Relaxed structures from a DFT study of Er on Zr's site in ZrO2 (Pca21)

They can include metastable forms and reference structures, such as a clean host or a free molecule. Learned potentials proposed many of the starting structures, and made any amorphous part.

A periodic cell (ErO64Zr31, charge -1), relaxed in r2SCAN:
96
Lattice="10.5722 0 0 5.2861 -10.1442 0 5.2861 0 -10.1948" pbc="T T T"
Er 10.71 -8.952 -10.178
Zr 16.021 -3.892 -10.191
Zr 13.369 -1.187 -10.19
O 14.633 -9.957 -8.918
O 19.863 -10.013 -8.87
O 11.993 -5.265 -8.922
O 17.281 -5.265 -8.911
O 9.346 -4.884 -8.92
O 14.645 -4.891 -8.915
O 6.729 -0.224 -8.874
O 11.972 -0.202 -8.923
O 16.574 -7.963 -8.363
O 8.656 -7.284 -8.392
O 13.937 -7.272 -8.378
O 5.988 -2.894 -8.357
O 11.279 -2.892 -8.364
O 8.643 -2.202 -8.366
O 13.926 -2.231 -8.369
O 11.317 -7.937 -8.25
Zr 18.341 -8.981 -7.663
Zr 15.699 -6.261 -7.657
Zr 7.763 -3.891 -7.653
Zr 10.401 -1.188 -7.659
Zr 13.047 -8.965 -7.637
Zr 10.405 -6.256 -7.644
Zr 13.052 -3.905 -7.65
Zr 5.121 -1.185 -7.644
O 14.437 -9.968 -6.366
O 6.502 -5.265 -6.366
O 11.789 -5.268 -6.361
O 9.14 -4.885 -6.365
O 14.434 -4.892 -6.37
O 11.793 -0.195 -6.381
O 9.147 -9.954 -6.348
O 6.499 -0.196 -6.345
O 7.228 -7.957 -5.828
O 12.532 -7.979 -5.766
O 9.869 -7.255 -5.806
O 15.154 -7.264 -5.829
O 7.221 -2.885 -5.818
O 12.51 -2.891 -5.813
O 4.575 -2.196 -5.815
O 9.866 -2.195 -5.823
Zr 10.735 -8.959 -5.094
Zr 16.025 -8.966 -5.112
Zr 8.092 -6.263 -5.096
Zr 13.382 -6.261 -5.094
Zr 5.449 -3.894 -5.101
Zr 10.732 -3.89 -5.098
Zr 8.094 -1.187 -5.094
Zr 13.377 -1.185 -5.098
O 9.361 -9.964 -3.815
O 14.648 -9.953 -3.825
O 11.999 -5.259 -3.818
O 6.723 -5.25 -3.823
O 9.36 -4.884 -3.819
O 14.64 -4.884 -3.824
O 6.717 -0.192 -3.808
O 11.994 -0.181 -3.845
O 11.274 -7.961 -3.257
O 5.992 -7.949 -3.291
O 8.648 -7.264 -3.282
O 13.917 -7.258 -3.274
O 5.99 -2.879 -3.274
O 11.275 -2.879 -3.271
O 3.347 -2.183 -3.264
O 8.64 -2.197 -3.281
Zr 7.76 -8.965 -2.552
Zr 10.411 -6.257 -2.553
Zr 7.767 -3.887 -2.553
Zr 13.047 -3.88 -2.551
Zr 13.056 -8.964 -2.55
Zr 5.119 -6.255 -2.543
Zr 5.127 -1.178 -2.544
Zr 10.416 -1.171 -2.542
O 14.385 -10.013 -1.301
O 9.159 -9.937 -1.268
O 11.793 -5.26 -1.273
O 6.499 -5.234 -1.277
O 9.145 -4.882 -1.274
O 3.858 -4.819 -1.278
O 1.276 -0.246 -1.31
O 6.489 -0.182 -1.266
O 7.263 -7.91 -0.786
O 4.542 -7.16 -0.769
O 12.515 -7.964 -0.715
O 9.89 -7.241 -0.717
O 1.937 -2.897 -0.703
O 7.212 -2.878 -0.729
O 4.58 -2.17 -0.713
O 9.866 -2.197 -0.717
Zr 10.727 -8.957 -0.004
Zr 8.09 -6.26 -0.011
Zr 13.39 -6.245 -0.022
Zr 5.438 -3.883 -0.006
Zr 2.791 -1.169 -0.01

A periodic cell (ErO64Zr31, charge +1), relaxed in r2SCAN:
96
Lattice="10.5722 0 0 5.2861 -10.1442 0 5.2861 0 -10.1948" pbc="T T T"
Zr 13.429 -6.108 -10.175
Zr 16.005 -3.827 -10.181
Zr 13.331 -1.19 -10.18
Zr 18.52 -6.187 -10.115
Er 10.657 -9.158 -10.041
O 14.643 -9.958 -8.926
O 11.972 -5.273 -8.919
O 17.249 -5.234 -8.883
O 9.317 -4.892 -8.917
O 14.632 -4.885 -8.909
O 6.743 -0.258 -8.857
O 11.952 -0.184 -8.924
O 19.814 -10.087 -8.8
O 8.736 -7.363 -8.547
O 16.608 -7.905 -8.428
O 13.928 -7.277 -8.419
O 11.268 -2.896 -8.389
O 13.916 -2.268 -8.368
O 8.646 -2.197 -8.373
O 5.983 -2.904 -8.324
O 11.31 -7.987 -8.196
Zr 18.332 -8.99 -7.66
Zr 10.396 -1.198 -7.655
Zr 13.051 -8.958 -7.619
Zr 10.408 -6.273 -7.646
Zr 15.672 -6.269 -7.625
Zr 7.778 -3.863 -7.619
Zr 13.024 -3.9 -7.62
Zr 5.11 -1.227 -7.587
O 14.438 -9.975 -6.368
O 6.495 -5.264 -6.37
O 9.136 -4.908 -6.365
O 14.416 -4.901 -6.361
O 11.791 -0.2 -6.386
O 9.134 -9.958 -6.323
O 11.772 -5.285 -6.34
O 6.5 -0.201 -6.333
O 7.209 -7.944 -5.895
O 9.841 -7.272 -5.832
O 15.134 -7.267 -5.835
O 7.218 -2.875 -5.81
O 12.485 -2.895 -5.815
O 4.551 -2.197 -5.797
O 9.852 -2.21 -5.824
O 12.539 -7.985 -5.737
Zr 10.731 -8.962 -5.102
Zr 16.015 -8.97 -5.131
Zr 8.088 -6.281 -5.111
Zr 13.366 -6.261 -5.064
Zr 5.447 -3.885 -5.126
Zr 10.723 -3.892 -5.079
Zr 8.091 -1.171 -5.088
Zr 13.36 -1.203 -5.098
O 6.717 -5.228 -3.858
O 11.979 -0.189 -3.858
O 9.336 -9.959 -3.808
O 14.645 -9.937 -3.824
O 12 -5.259 -3.785
O 9.343 -4.889 -3.814
O 14.632 -4.834 -3.826
O 6.697 -0.191 -3.807
O 6.061 -7.928 -3.386
O 11.278 -7.938 -3.266
O 8.634 -7.272 -3.282
O 5.996 -2.863 -3.296
O 8.656 -2.161 -3.265
O 13.999 -7.255 -3.227
O 11.287 -2.885 -3.238
O 3.326 -2.184 -3.248
Zr 5.225 -6.194 -2.683
Zr 7.76 -9.016 -2.631
Zr 13.05 -8.952 -2.572
Zr 10.39 -6.253 -2.558
Zr 7.769 -3.848 -2.572
Zr 5.119 -1.187 -2.553
Zr 13.055 -3.898 -2.52
Zr 10.411 -1.159 -2.542
O 14.364 -9.98 -1.279
O 9.119 -9.911 -1.257
O 3.875 -5.109 -1.259
O 6.545 -5.144 -1.327
O 9.167 -4.807 -1.264
O 1.295 -0.209 -1.308
O 6.459 -0.158 -1.265
O 11.734 -5.254 -1.238
O 6.913 -7.708 -0.822
O 5.462 -7.282 -0.847
O 9.734 -7.282 -0.753
O 4.551 -2.228 -0.758
O 12.564 -7.916 -0.745
O 1.966 -2.936 -0.673
O 7.21 -2.853 -0.734
O 9.896 -2.121 -0.682
Zr 10.717 -8.954 -0.007
Zr 5.433 -3.898 -0.004
Zr 2.805 -1.176 -0.008

A periodic cell (ErO128Zr63, charge -1), relaxed in r2SCAN:
192
Lattice="0 10.1442 10.1948 0 10.1442 -10.1948 -10.5722 10.1442 0" pbc="T T T"
O -1.283 10.279 -8.871
O -3.863 15.034 -8.914
O -6.503 15.402 -8.918
O -9.128 20.067 -8.875
O -1.919 13.009 -8.391
O -7.212 18.09 -8.369
Zr -2.801 11.312 -7.662
Zr -5.442 14.035 -7.655
Zr -8.092 16.405 -7.652
Zr -0.168 8.964 -7.647
O -4.072 15.031 -6.367
O -6.714 15.403 -6.369
O -1.428 10.337 -6.347
O -9.361 20.097 -6.346
O -0.713 7.953 -5.814
O -3.348 12.333 -5.824
O -5.991 13.027 -5.83
O -0.708 13.038 -5.801
O -8.637 17.406 -5.819
O -3.354 17.41 -5.823
O -5.997 18.099 -5.819
O -8.618 22.461 -5.767
Zr -2.481 8.96 -5.098
Zr -5.123 11.332 -5.103
Zr -7.766 14.032 -5.098
Zr -2.484 14.03 -5.1
Zr -10.411 16.398 -5.101
Zr -5.126 16.403 -5.103
Zr -7.772 19.107 -5.098
Zr -10.411 21.477 -5.098
O -1.222 5.261 -3.826
O -3.859 9.961 -3.82
O -6.5 10.329 -3.822
O -1.215 10.334 -3.81
O -9.138 15.04 -3.825
O -3.859 15.034 -3.819
O -6.5 15.409 -3.821
O -1.217 15.404 -3.818
O -9.146 20.102 -3.808
O -3.859 20.103 -3.817
O -6.504 20.479 -3.816
O -9.145 25.179 -3.813
O -1.938 7.964 -3.266
O -4.574 12.337 -3.277
O -7.207 13.024 -3.291
O -1.939 13.032 -3.265
O -9.868 17.411 -3.276
O -4.58 17.41 -3.274
O -7.225 18.104 -3.269
O -1.932 18.091 -3.287
O -9.87 22.478 -3.257
O -7.223 23.182 -3.261
Zr -2.811 6.263 -2.562
Zr -2.804 11.329 -2.553
Zr -5.45 14.033 -2.555
Zr -0.162 14.038 -2.551
Zr -8.095 16.4 -2.553
Zr -2.803 16.406 -2.552
Zr -5.451 19.106 -2.552
Zr -8.091 21.478 -2.552
Zr -0.174 3.89 -2.544
Zr -5.451 8.969 -2.549
Zr -0.16 8.963 -2.548
Zr -8.098 11.328 -2.549
O -1.435 5.326 -1.278
O -4.066 9.962 -1.271
O -1.427 10.338 -1.268
O -6.692 10.351 -1.27
O -4.069 15.031 -1.273
O -9.361 15.058 -1.28
O -6.714 15.407 -1.273
O -1.429 15.405 -1.27
O -9.358 20.109 -1.268
O -4.092 20.106 -1.269
O -6.721 20.477 -1.269
O -9.358 25.173 -1.267
O -0.753 2.984 -0.777
O -8.595 12.38 -0.786
O -3.362 7.275 -0.729
O -6.001 7.958 -0.729
O -0.704 7.975 -0.712
O -3.346 12.332 -0.723
O -5.969 13.045 -0.719
O -0.709 13.031 -0.722
O -8.643 17.418 -0.727
O -3.357 17.405 -0.727
O -5.998 18.1 -0.723
O -0.705 18.095 -0.717
O -8.637 22.48 -0.719
O -3.356 22.477 -0.723
O -5.995 23.175 -0.724
O -8.628 27.532 -0.702
Zr -2.468 3.9 -0.022
Zr -5.128 6.262 -0.002
Zr -7.78 8.979 -0.01
Zr -2.483 8.963 -0.005
Er -10.435 11.341 0.014
Zr -5.129 11.333 -0.004
Zr -7.773 14.029 -0.011
Zr -2.485 14.035 -0.005
Zr -10.418 16.403 -0.008
Zr -5.127 16.399 -0.007
Zr -7.771 19.107 -0.003
Zr -2.489 19.104 0.005
Zr -10.414 21.475 -0.003
Zr -5.128 21.475 -0.003
Zr -7.767 24.182 -0.005
Zr -10.411 26.55 0.004
O -1.226 5.266 1.276
O -3.86 9.96 1.278
O -6.503 10.33 1.278
O -1.218 10.334 1.279
O -9.151 15.031 1.275
O -3.865 15.026 1.276
O -6.503 15.411 1.281
O -1.216 15.392 1.277
O -9.15 20.102 1.275
O -3.887 20.09 1.276
O -6.511 20.479 1.279
O -9.144 25.168 1.281
O -4.576 7.267 1.823
O -1.938 7.957 1.824
O -4.577 12.333 1.829
O -7.211 13.023 1.815
O -1.937 13.024 1.823
O -9.866 17.407 1.827
O -4.583 17.404 1.824
O -7.227 18.1 1.826
O -1.932 18.062 1.823
O -9.865 22.478 1.823
O -4.573 22.478 1.824
O -7.217 23.17 1.821
O -9.871 27.541 1.838
O -9.832 12.354 1.946
Zr -2.807 6.255 2.542
Zr -5.455 8.962 2.544
Zr -0.164 8.961 2.543
Zr -2.808 11.328 2.547
Zr -5.456 14.03 2.541
Zr -0.161 14.033 2.546
Zr -8.095 16.396 2.544
Zr -2.808 16.393 2.546
Zr -5.452 19.104 2.541
Zr -8.091 21.473 2.542
Zr -0.166 3.889 2.551
Zr -8.102 11.329 2.556
O -1.432 5.263 3.831
O -4.072 9.957 3.828
O -6.712 10.328 3.832
O -1.429 10.329 3.824
O -9.358 15.031 3.833
O -4.076 15.027 3.827
O -6.716 15.404 3.828
O -1.429 15.402 3.823
O -9.357 20.104 3.817
O -4.071 20.1 3.826
O -6.714 20.476 3.826
O -9.359 25.174 3.828
O -0.708 7.954 4.369
O -3.355 12.333 4.372
O -5.996 13.028 4.374
O -0.713 13.026 4.365
O -8.64 17.409 4.374
O -3.354 17.403 4.378
O -5.997 18.098 4.37
O -8.637 22.483 4.363
Zr -2.479 8.962 5.096
Zr -5.127 11.327 5.092
Zr -7.769 14.035 5.1
Zr -2.484 14.032 5.091
Zr -10.412 16.405 5.1
Zr -5.129 16.4 5.091
Zr -7.77 19.108 5.094
Zr -10.411 21.474 5.091
O -1.214 10.335 6.368
O -3.864 15.031 6.372
O -6.503 15.406 6.379
O -9.151 20.112 6.352
O -4.586 12.334 6.919
O -1.945 13.024 6.901
O -9.866 17.411 6.928
O -4.585 17.414 6.916
O -7.226 18.104 6.923
O -9.867 22.486 6.908
Zr -2.804 11.327 7.646
Zr -5.443 14.034 7.643
Zr -0.157 8.976 7.653
Zr -8.094 16.411 7.652
O -1.477 10.278 8.894
O -4.069 15.036 8.924
O -6.711 15.405 8.923
O -9.294 20.043 8.885

A periodic cell (ErO128Zr63, charge +1), relaxed in r2SCAN:
192
Lattice="0 10.1442 10.1948 0 10.1442 -10.1948 -10.5722 10.1442 0" pbc="T T T"
O -3.882 15.063 -8.881
O -6.498 15.402 -8.911
O -9.117 20.037 -8.855
O -1.317 10.201 -8.797
O -1.826 12.933 -8.536
O -7.195 18.078 -8.393
Zr -8.081 16.401 -7.658
Zr -0.166 8.905 -7.585
Zr -2.8 11.305 -7.644
Zr -5.459 14.037 -7.638
O -4.077 15.044 -6.359
O -6.715 15.402 -6.363
O -1.437 10.333 -6.315
O -9.359 20.103 -6.336
O -3.361 12.352 -5.854
O -0.725 7.955 -5.79
O -5.995 13.024 -5.835
O -0.729 13.028 -5.831
O -8.638 17.426 -5.837
O -3.349 17.415 -5.804
O -5.999 18.102 -5.821
O -8.611 22.466 -5.752
Zr -2.497 8.959 -5.071
Zr -5.117 11.335 -5.109
Zr -7.76 14.016 -5.12
Zr -2.492 14.037 -5.095
Zr -10.392 16.413 -5.131
Zr -5.132 16.412 -5.093
Zr -7.769 19.127 -5.096
Zr -10.416 21.478 -5.092
O -9.125 15.062 -3.858
O -1.208 5.314 -3.827
O -3.872 9.972 -3.815
O -6.519 10.34 -3.834
O -1.22 10.335 -3.794
O -3.87 15.034 -3.816
O -6.507 15.408 -3.815
O -1.224 15.402 -3.821
O -9.148 20.111 -3.806
O -3.853 20.105 -3.82
O -6.495 20.505 -3.819
O -9.147 25.185 -3.816
O -4.579 12.346 -3.287
O -7.216 13.021 -3.293
O -1.945 13.028 -3.275
O -9.847 17.426 -3.297
O -4.583 17.416 -3.263
O -7.209 18.146 -3.266
O -1.926 18.096 -3.276
O -9.872 22.489 -3.26
O -1.947 7.957 -3.247
O -7.212 23.191 -3.25
Zr -0.05 3.955 -2.689
Zr -5.448 8.965 -2.563
Zr -0.161 8.964 -2.553
Zr -8.098 11.279 -2.642
Zr -5.458 14.035 -2.562
Zr -2.808 16.4 -2.566
Zr -8.073 16.454 -2.564
Zr -8.095 21.486 -2.555
Zr -2.787 6.247 -2.52
Zr -2.808 11.336 -2.54
Zr -0.166 14.039 -2.547
Zr -5.437 19.134 -2.55
O -1.399 5.037 -1.262
O -4.083 9.957 -1.266
O -1.439 10.322 -1.257
O -6.728 10.392 -1.274
O -4.074 15.017 -1.266
O -9.3 15.158 -1.33
O -1.431 15.417 -1.27
O -6.667 15.469 -1.271
O -9.367 20.113 -1.27
O -4.075 20.14 -1.266
O -6.712 20.5 -1.274
O -9.363 25.177 -1.271
O -0.734 7.901 -0.755
O -8.949 12.601 -0.83
O -10.39 13.022 -0.843
O -6.138 13.004 -0.751
O -3.331 7.233 -0.695
O -5.988 7.987 -0.739
O -3.402 12.355 -0.732
O -0.732 13.022 -0.735
O -3.346 17.401 -0.738
O -8.631 17.451 -0.717
O -5.977 18.134 -0.709
O -0.688 18.124 -0.694
O -8.634 22.486 -0.719
O -3.216 22.512 -0.743
O -5.955 23.186 -0.717
O -8.632 27.545 -0.707
Zr -5.158 6.298 0.01
Zr -7.77 8.975 -0.013
Zr -2.493 8.965 0
Zr -5.141 11.335 -0.002
Zr -2.485 14.041 -0.004
Zr -7.708 14.19 0.021
Zr -10.405 16.4 -0.004
Zr -5.098 16.432 -0.011
Zr -7.761 19.131 -0.008
Zr -2.503 19.084 0.018
Zr -10.415 21.479 -0.007
Zr -5.109 21.485 -0.004
Zr -7.764 24.181 -0.007
Zr -10.414 26.544 0.004
Zr -2.603 3.963 0.082
Er -10.482 11.142 0.153
O -1.246 5.264 1.278
O -3.867 9.97 1.271
O -6.507 10.336 1.278
O -1.218 10.328 1.272
O -9.158 15.037 1.275
O -3.874 15.025 1.285
O -6.514 15.443 1.279
O -1.215 15.379 1.273
O -9.148 20.105 1.268
O -3.884 20.106 1.284
O -6.488 20.501 1.269
O -9.136 25.167 1.27
O -4.57 7.283 1.831
O -1.935 7.971 1.826
O -4.585 12.341 1.825
O -7.218 13.041 1.78
O -1.936 13.019 1.818
O -9.871 17.405 1.817
O -4.577 17.412 1.821
O -1.93 18.018 1.823
O -7.232 18.125 1.846
O -9.864 22.476 1.818
O -4.513 22.532 1.781
O -7.204 23.17 1.818
O -9.872 27.515 1.855
O -9.824 12.321 1.978
Zr -5.455 8.972 2.549
Zr -0.158 8.968 2.537
Zr -2.805 11.331 2.541
Zr -0.156 14.031 2.539
Zr -5.449 19.108 2.539
Zr -8.086 21.471 2.526
Zr -0.155 3.881 2.554
Zr -2.797 6.298 2.578
Zr -8.087 11.348 2.579
Zr -5.452 14.033 2.556
Zr -8.099 16.424 2.566
Zr -2.811 16.375 2.558
O -1.433 5.251 3.828
O -4.062 9.963 3.826
O -6.703 10.331 3.836
O -1.419 10.335 3.819
O -9.357 15.032 3.831
O -6.713 15.408 3.827
O -1.423 15.396 3.83
O -9.344 20.094 3.806
O -4.068 20.105 3.828
O -6.703 20.479 3.817
O -9.347 25.171 3.816
O -4.072 15.015 3.852
O -8.628 22.476 4.33
O -0.711 7.949 4.359
O -3.335 12.337 4.382
O -5.996 13.024 4.363
O -0.701 13.04 4.374
O -8.645 17.404 4.376
O -3.353 17.405 4.382
O -5.989 18.098 4.379
Zr -2.469 8.971 5.099
Zr -5.114 11.333 5.094
Zr -7.765 14.042 5.109
Zr -2.471 14.03 5.112
Zr -10.42 16.4 5.103
Zr -5.113 16.402 5.106
Zr -7.757 19.097 5.068
Zr -10.406 21.47 5.057
O -9.149 20.096 6.333
O -1.2 10.338 6.373
O -3.836 15.034 6.406
O -6.494 15.413 6.381
O -9.797 22.503 6.812
O -4.546 12.356 6.918
O -1.844 13.028 6.946
O -9.869 17.413 6.93
O -4.557 17.41 6.941
O -7.218 18.109 6.919
Zr -2.779 11.334 7.625
Zr -5.443 14.042 7.646
Zr -8.097 16.411 7.649
Zr -0.158 8.969 7.659
O -1.471 10.291 8.921
O -6.721 15.417 8.931
O -9.28 20.099 8.882
O -4.102 15.059 8.955

A periodic cell (ErO64Zr31, charge +1), relaxed in r2SCAN:
96
Lattice="10.5722 0 0 5.2861 -10.1442 0 5.2861 0 -10.1948" pbc="T T T"
Zr 13.314 -1.231 -10.185
Zr 13.476 -6.092 -10.07
O 12.304 -7.893 -9.763
O 19.811 -10.026 -8.879
O 14.62 -9.925 -8.942
O 17.298 -5.253 -8.911
O 11.973 -5.221 -8.873
O 9.334 -4.84 -8.924
O 14.651 -4.845 -8.913
O 6.665 -0.246 -8.908
O 11.947 -0.183 -8.946
O 11.429 -7.843 -8.545
O 16.603 -7.935 -8.397
O 8.735 -7.303 -8.429
O 5.987 -2.903 -8.361
O 11.282 -2.863 -8.402
O 8.624 -2.157 -8.369
O 13.909 -2.215 -8.353
O 13.991 -7.157 -8.171
Zr 13.117 -8.983 -7.7
Zr 18.333 -8.974 -7.668
Zr 7.751 -3.85 -7.653
Zr 5.128 -1.187 -7.663
Zr 10.407 -1.185 -7.677
Zr 15.754 -6.249 -7.61
Zr 10.359 -6.12 -7.635
Zr 13.048 -3.867 -7.603
O 9.176 -9.948 -6.379
O 14.456 -9.931 -6.385
O 9.154 -4.871 -6.373
O 14.454 -4.867 -6.359
O 6.53 -0.165 -6.4
O 11.805 -0.188 -6.411
O 6.54 -5.251 -6.343
O 11.772 -5.24 -6.346
O 12.497 -7.946 -5.88
O 9.87 -7.274 -5.907
O 7.241 -7.977 -5.806
O 7.22 -2.872 -5.818
O 12.499 -2.892 -5.806
O 4.597 -2.195 -5.825
O 9.876 -2.184 -5.843
O 15.219 -7.23 -5.744
Zr 13.408 -1.205 -5.16
Zr 10.76 -8.956 -5.142
Zr 16.022 -8.971 -5.106
Zr 8.097 -6.278 -5.097
Zr 13.387 -6.267 -5.127
Zr 5.454 -3.899 -5.091
Zr 10.726 -3.874 -5.067
Zr 8.106 -1.183 -5.118
O 9.362 -9.987 -3.862
O 11.997 -0.24 -3.901
O 14.658 -9.976 -3.835
O 6.721 -5.277 -3.82
O 12.003 -5.278 -3.817
O 9.366 -4.94 -3.822
O 14.634 -4.887 -3.823
O 6.715 -0.202 -3.839
O 11.259 -7.964 -3.303
O 8.642 -7.301 -3.283
O 13.926 -7.295 -3.33
O 3.347 -2.188 -3.288
O 8.661 -2.241 -3.314
O 6.047 -8.005 -3.18
O 5.998 -2.912 -3.246
O 11.271 -2.906 -3.25
Zr 7.825 -9.093 -2.72
Zr 13.028 -8.968 -2.582
Zr 5.108 -6.28 -2.568
Zr 7.779 -3.925 -2.569
Zr 13.066 -3.897 -2.574
Zr 5.129 -1.216 -2.558
Zr 10.4 -1.204 -2.555
Zr 10.411 -6.272 -2.544
O 1.286 -0.111 -1.363
O 14.3 -10.074 -1.342
O 9.123 -9.921 -1.298
O 11.808 -5.278 -1.268
O 3.888 -4.837 -1.28
O 9.215 -4.83 -1.274
O 6.451 -0.193 -1.281
O 6.571 -5.36 -1.246
O 12.435 -7.927 -0.771
O 4.503 -7.217 -0.828
O 9.663 -7.314 -0.723
O 1.94 -2.863 -0.741
O 7.227 -2.937 -0.744
O 4.581 -2.166 -0.714
O 9.896 -2.141 -0.683
Er 5.235 -9.07 -0.074
Zr 10.733 -8.964 -0.027
Zr 13.394 -6.25 -0.03
Zr 5.451 -3.887 -0.036
Zr 10.78 -3.86 -0.02
Zr 2.775 -1.152 -0.019

A periodic cell (ErO64Zr31, charge +1), relaxed in HSE06:
96
Lattice="10.5722 0 0 5.2861 -10.1442 0 5.2861 0 -10.1948" pbc="T T T"
Zr 16 -8.951 -10.19
Zr 13.439 -6.113 -10.157
Zr 10.719 -3.892 -10.188
Zr 16.005 -3.824 -10.173
Zr 13.328 -1.197 -10.167
Zr 18.514 -6.186 -10.107
Er 10.648 -9.143 -10.024
O 14.654 -9.97 -8.922
O 11.985 -5.255 -8.918
O 17.265 -5.222 -8.876
O 9.329 -4.906 -8.915
O 14.648 -4.905 -8.907
O 11.96 -0.172 -8.921
O 19.817 -10.108 -8.783
O 6.754 -0.242 -8.849
O 8.76 -7.388 -8.579
O 16.62 -7.891 -8.446
O 13.943 -7.292 -8.431
O 11.278 -2.877 -8.404
O 13.924 -2.292 -8.381
O 8.656 -2.213 -8.389
O 5.991 -2.888 -8.34
O 11.335 -7.957 -8.198
Zr 18.331 -8.989 -7.652
Zr 13.05 -8.952 -7.605
Zr 10.402 -6.274 -7.632
Zr 15.675 -6.276 -7.614
Zr 7.776 -3.856 -7.608
Zr 13.021 -3.894 -7.608
Zr 5.108 -1.236 -7.571
Zr 10.392 -1.201 -7.647
O 14.423 -9.99 -6.361
O 6.475 -5.246 -6.362
O 9.114 -4.921 -6.358
O 14.398 -4.918 -6.36
O 11.776 -0.184 -6.388
O 9.119 -9.973 -6.308
O 11.752 -5.27 -6.335
O 6.481 -0.183 -6.326
O 7.199 -7.925 -5.918
O 9.829 -7.289 -5.851
O 15.121 -7.286 -5.854
O 7.199 -2.853 -5.83
O 12.472 -2.88 -5.825
O 4.537 -2.216 -5.814
O 9.839 -2.225 -5.837
O 12.529 -7.972 -5.742
Zr 10.731 -8.958 -5.089
Zr 16.016 -8.966 -5.123
Zr 8.09 -6.291 -5.101
Zr 13.366 -6.266 -5.054
Zr 5.448 -3.881 -5.114
Zr 10.72 -3.887 -5.066
Zr 8.089 -1.173 -5.076
Zr 13.36 -1.208 -5.087
O 11.992 -0.176 -3.857
O 9.345 -9.972 -3.795
O 14.661 -9.953 -3.817
O 6.726 -5.222 -3.848
O 12.015 -5.247 -3.78
O 9.357 -4.906 -3.807
O 14.647 -4.849 -3.825
O 6.71 -0.175 -3.801
O 6.077 -7.914 -3.412
O 11.29 -7.922 -3.278
O 8.652 -7.296 -3.306
O 11.294 -2.872 -3.251
O 6.006 -2.849 -3.309
O 3.337 -2.2 -3.261
O 8.664 -2.18 -3.285
O 14.015 -7.272 -3.242
Zr 5.23 -6.192 -2.684
Zr 7.763 -9.021 -2.63
Zr 13.046 -8.949 -2.563
Zr 7.765 -3.843 -2.557
Zr 10.388 -6.258 -2.546
Zr 13.053 -3.895 -2.51
Zr 5.12 -1.191 -2.54
Zr 10.405 -1.17 -2.53
O 14.347 -9.995 -1.272
O 3.858 -5.122 -1.258
O 6.526 -5.115 -1.327
O 9.151 -4.823 -1.255
O 1.284 -0.207 -1.311
O 6.44 -0.139 -1.259
O 9.106 -9.923 -1.249
O 11.724 -5.239 -1.234
O 6.916 -7.686 -0.851
O 5.511 -7.286 -0.868
O 12.567 -7.901 -0.763
O 9.738 -7.29 -0.765
O 4.539 -2.239 -0.769
O 1.952 -2.922 -0.687
O 7.197 -2.83 -0.749
O 9.881 -2.142 -0.698
Zr 2.801 -1.178 0.001

A periodic cell (ErO64Zr31, charge -1), relaxed in HSE06:
96
Lattice="10.5722 0 0 5.2861 -10.1442 0 5.2861 0 -10.1948" pbc="T T T"
Zr 16.017 -8.955 -10.19
Er 10.704 -8.942 -10.171
Zr 10.724 -3.881 -10.194
Zr 16.025 -3.888 -10.181
Zr 13.365 -1.198 -10.177
O 14.647 -9.971 -8.915
O 19.86 -10.041 -8.854
O 12.007 -5.252 -8.922
O 17.295 -5.252 -8.908
O 9.359 -4.901 -8.919
O 14.66 -4.907 -8.913
O 6.747 -0.22 -8.862
O 11.98 -0.19 -8.92
O 16.585 -7.95 -8.376
O 8.671 -7.305 -8.41
O 13.948 -7.288 -8.392
O 5.996 -2.882 -8.367
O 11.287 -2.879 -8.377
O 13.934 -2.252 -8.38
O 8.652 -2.218 -8.378
O 11.334 -7.917 -8.24
Zr 18.338 -8.981 -7.652
Zr 10.398 -1.193 -7.651
Zr 13.047 -8.961 -7.623
Zr 10.402 -6.258 -7.631
Zr 15.697 -6.267 -7.648
Zr 7.761 -3.887 -7.644
Zr 13.048 -3.903 -7.641
Zr 5.116 -1.193 -7.628
O 14.424 -9.983 -6.362
O 6.487 -5.25 -6.365
O 11.775 -5.254 -6.359
O 9.125 -4.899 -6.362
O 14.42 -4.906 -6.37
O 11.778 -0.182 -6.379
O 9.133 -9.968 -6.34
O 6.484 -0.182 -6.339
O 12.524 -7.968 -5.772
O 7.219 -7.943 -5.839
O 9.86 -7.268 -5.816
O 15.146 -7.278 -5.84
O 7.212 -2.869 -5.832
O 12.5 -2.877 -5.824
O 4.565 -2.21 -5.823
O 9.857 -2.209 -5.834
Zr 10.737 -8.955 -5.083
Zr 16.029 -8.962 -5.1
Zr 8.095 -6.267 -5.087
Zr 13.383 -6.264 -5.086
Zr 5.453 -3.889 -5.093
Zr 10.735 -3.886 -5.089
Zr 8.096 -1.19 -5.085
Zr 13.378 -1.188 -5.087
O 9.376 -9.978 -3.81
O 14.663 -9.969 -3.822
O 6.737 -5.232 -3.825
O 12.012 -5.244 -3.816
O 9.374 -4.898 -3.817
O 14.653 -4.894 -3.826
O 6.73 -0.178 -3.804
O 12.009 -0.162 -3.845
O 6.001 -7.934 -3.297
O 11.282 -7.947 -3.268
O 8.659 -7.277 -3.297
O 13.925 -7.274 -3.293
O 5.998 -2.864 -3.287
O 11.283 -2.866 -3.284
O 3.354 -2.195 -3.275
O 8.646 -2.213 -3.295
Zr 7.765 -8.961 -2.545
Zr 13.05 -8.959 -2.542
Zr 5.112 -6.251 -2.541
Zr 10.409 -6.26 -2.544
Zr 7.763 -3.883 -2.545
Zr 13.043 -3.873 -2.541
Zr 5.124 -1.181 -2.533
Zr 10.413 -1.18 -2.535
O 14.365 -10.035 -1.302
O 9.148 -9.947 -1.264
O 6.485 -5.22 -1.279
O 11.78 -5.245 -1.272
O 9.133 -4.893 -1.273
O 3.842 -4.822 -1.278
O 1.276 -0.245 -1.317
O 6.474 -0.167 -1.264
O 7.27 -7.888 -0.804
O 4.519 -7.151 -0.796
O 12.508 -7.952 -0.727
O 9.889 -7.252 -0.728
O 1.927 -2.883 -0.712
O 7.202 -2.867 -0.742
O 4.573 -2.181 -0.724
O 9.858 -2.21 -0.726
Zr 8.099 -6.26 -0.002
Zr 13.389 -6.243 -0.018
Zr 2.797 -1.173 -0.001
